Relaxed structures: LaNi2Ge2

One point defect at a time was put into LaNi2Ge2: Ni vacancy; La vacancy. The perfect cell has 25 atoms. Its lattice was held, and the atoms relaxed.

A neutral Ni vacancy in LaNi2Ge2 (I4/mmm), 25-atom cell, relaxed in PBEsol:
{"group": "I-4", "cell": {"a": 9.288, "c": 9.785}, "sites": [["Ge", "4f", 0, 0.5, 0.6142], ["Ge", "8g", 0.0957, 0.1993, 0.105], ["Ge", "8g", 0.0986, 0.1957, 0.378], ["La", "2c", 0, 0.5, 0.25], ["La", "8g", 0.0995, 0.1997, 0.7545], ["Ni", "2b", 0, 0, 0.5], ["Ni", "8g", 0.0958, 0.7044, 0.5001], ["Ni", "8g", 0.1096, 0.6955, 0.9995]]}

A neutral La vacancy in LaNi2Ge2 (I4/mmm), 25-atom cell, relaxed in PBEsol:
{"group": "I4/m", "cell": {"a": 9.288, "c": 9.785}, "sites": [["Ge", "4e", 0, 0, 0.3645], ["Ge", "16i", 0.0981, 0.7033, 0.1355], ["La", "8h", 0.0996, 0.698, 0.5], ["Ni", "4d", 0, 0.5, 0.25], ["Ni", "16i", 0.1017, 0.2013, 0.2519]]}
